Relaxed structures: Mg2SeTe

Biaxial strain was applied to Mg2SeTe in the (0001) plane. Positive strain is tensile. Indices refer to the conventional cell of the ordered crystal (P3m1). The atoms and the rest of the lattice relaxed, so that the only stress is the imposed one.

Mg2SeTe (P3m1), relaxed in BLYP+D3(BJ) (SIESTA):
{"group": "P3m1", "cell": {"a": 4.335, "c": 7.067}, "sites": [["Mg", "1a", 0, 0, 0.999], ["Mg", "1b", "1/3", "2/3", 0.4598], ["Se", "1b", "1/3", "2/3", 0.0985], ["Te", "1a", 0, 0, 0.6082]]}

Mg2SeTe (P3m1), -0.5% biaxial strain in the (0001) plane, relaxed in r2SCAN (VASP):
{"group": "P3m1", "cell": {"a": 4.369, "c": 7.166}, "sites": [["Mg", "1a", 0, 0, 0.9986], ["Mg", "1b", "1/3", "2/3", 0.4589], ["Se", "1b", "1/3", "2/3", 0.1001], ["Te", "1a", 0, 0, 0.6079]]}

Mg2SeTe (P3m1), -0.5% biaxial strain in the (0001) plane, relaxed in PBEsol (Quantum ESPRESSO):
{"group": "P3m1", "cell": {"a": 4.365, "c": 7.136}, "sites": [["Mg", "1a", 0, 0, 0.9996], ["Mg", "1b", "1/3", "2/3", 0.459], ["Se", "1b", "1/3", "2/3", 0.0988], ["Te", "1a", 0, 0, 0.6081]]}

Mg2SeTe (P3m1), -0.5% biaxial strain in the (0001) plane, relaxed in LDA (GPAW):
{"group": "P3m1", "cell": {"a": 4.314, "c": 7.063}, "sites": [["Mg", "1a", 0, 0, 0.9992], ["Mg", "1b", "1/3", "2/3", 0.459], ["Se", "1b", "1/3", "2/3", 0.0989], ["Te", "1a", 0, 0, 0.6085]]}

Mg2SeTe (P3m1), -0.5% biaxial strain in the (0001) plane, relaxed in BLYP+D3(BJ) (SIESTA):
{"group": "P3m1", "cell": {"a": 4.314, "c": 7.096}, "sites": [["Mg", "1a", 0, 0, 0.9979], ["Mg", "1b", "1/3", "2/3", 0.4589], ["Se", "1b", "1/3", "2/3", 0.0995], ["Te", "1a", 0, 0, 0.6092]]}

Mg2SeTe (P3m1), -1% biaxial strain in the (0001) plane, relaxed in r2SCAN (VASP):
{"group": "P3m1", "cell": {"a": 4.347, "c": 7.196}, "sites": [["Mg", "1a", 0, 0, 0.9976], ["Mg", "1b", "1/3", "2/3", 0.4581], ["Se", "1b", "1/3", "2/3", 0.1009], ["Te", "1a", 0, 0, 0.6089]]}

Mg2SeTe (P3m1), -1% biaxial strain in the (0001) plane, relaxed in PBEsol (Quantum ESPRESSO):
{"group": "P3m1", "cell": {"a": 4.343, "c": 7.17}, "sites": [["Mg", "1a", 0, 0, 0.9984], ["Mg", "1b", "1/3", "2/3", 0.4582], ["Se", "1b", "1/3", "2/3", 0.0998], ["Te", "1a", 0, 0, 0.6091]]}

Mg2SeTe (P3m1), -1% biaxial strain in the (0001) plane, relaxed in LDA (GPAW):
{"group": "P3m1", "cell": {"a": 4.292, "c": 7.096}, "sites": [["Mg", "1a", 0, 0, 0.9979], ["Mg", "1b", "1/3", "2/3", 0.4581], ["Se", "1b", "1/3", "2/3", 0.0999], ["Te", "1a", 0, 0, 0.6095]]}

Mg2SeTe (P3m1), -1% biaxial strain in the (0001) plane, relaxed in BLYP+D3(BJ) (SIESTA):
{"group": "P3m1", "cell": {"a": 4.292, "c": 7.126}, "sites": [["Mg", "1a", 0, 0, 0.9967], ["Mg", "1b", "1/3", "2/3", 0.4582], ["Se", "1b", "1/3", "2/3", 0.1005], ["Te", "1a", 0, 0, 0.6102]]}

Mg2SeTe (P3m1), -1.5% biaxial strain in the (0001) plane, relaxed in r2SCAN (VASP):
{"group": "P3m1", "cell": {"a": 4.325, "c": 7.226}, "sites": [["Mg", "1a", 0, 0, 0.9966], ["Mg", "1b", "1/3", "2/3", 0.4573], ["Se", "1b", "1/3", "2/3", 0.1018], ["Te", "1a", 0, 0, 0.6098]]}

Mg2SeTe (P3m1), -1.5% biaxial strain in the (0001) plane, relaxed in PBEsol (Quantum ESPRESSO):
{"group": "P3m1", "cell": {"a": 4.321, "c": 7.203}, "sites": [["Mg", "1a", 0, 0, 0.9972], ["Mg", "1b", "1/3", "2/3", 0.4574], ["Se", "1b", "1/3", "2/3", 0.1008], ["Te", "1a", 0, 0, 0.6101]]}

Mg2SeTe (P3m1), -1.5% biaxial strain in the (0001) plane, relaxed in LDA (GPAW):
{"group": "P3m1", "cell": {"a": 4.27, "c": 7.13}, "sites": [["Mg", "1a", 0, 0, 0.9967], ["Mg", "1b", "1/3", "2/3", 0.4573], ["Se", "1b", "1/3", "2/3", 0.1009], ["Te", "1a", 0, 0, 0.6105]]}

Mg2SeTe (P3m1), -1.5% biaxial strain in the (0001) plane, relaxed in BLYP+D3(BJ) (SIESTA):
{"group": "P3m1", "cell": {"a": 4.27, "c": 7.156}, "sites": [["Mg", "1a", 0, 0, 0.9954], ["Mg", "1b", "1/3", "2/3", 0.4574], ["Se", "1b", "1/3", "2/3", 0.1015], ["Te", "1a", 0, 0, 0.6111]]}

Mg2SeTe (P3m1), -1.5% biaxial strain in the (0001) plane, other dimensions held, relaxed in r2SCAN (VASP):
{"group": "P3m1", "cell": {"a": 4.325, "c": 7.137}, "sites": [["Mg", "1a", 0, 0, 0.9983], ["Mg", "1b", "1/3", "2/3", 0.4581], ["Se", "1b", "1/3", "2/3", 0.1001], ["Te", "1a", 0, 0, 0.609]]}

Mg2SeTe (P3m1), -1.5% biaxial strain in the (0001) plane, other dimensions held, relaxed in PBEsol (Quantum ESPRESSO):
{"group": "P3m1", "cell": {"a": 4.321, "c": 7.102}, "sites": [["Mg", "1a", 0, 0, 0.9994], ["Mg", "1b", "1/3", "2/3", 0.4581], ["Se", "1b", "1/3", "2/3", 0.0987], ["Te", "1a", 0, 0, 0.6092]]}

Mg2SeTe (P3m1), -1.5% biaxial strain in the (0001) plane, other dimensions held, relaxed in LDA (GPAW):
{"group": "P3m1", "cell": {"a": 4.27, "c": 7.029}, "sites": [["Mg", "1a", 0, 0, 0.9989], ["Mg", "1b", "1/3", "2/3", 0.4581], ["Se", "1b", "1/3", "2/3", 0.0989], ["Te", "1a", 0, 0, 0.6096]]}

Mg2SeTe (P3m1), -1.5% biaxial strain in the (0001) plane, other dimensions held, relaxed in BLYP+D3(BJ) (SIESTA):
{"group": "P3m1", "cell": {"a": 4.27, "c": 7.066}, "sites": [["Mg", "1a", 0, 0, 0.9973], ["Mg", "1b", "1/3", "2/3", 0.4582], ["Se", "1b", "1/3", "2/3", 0.1], ["Te", "1a", 0, 0, 0.61]]}
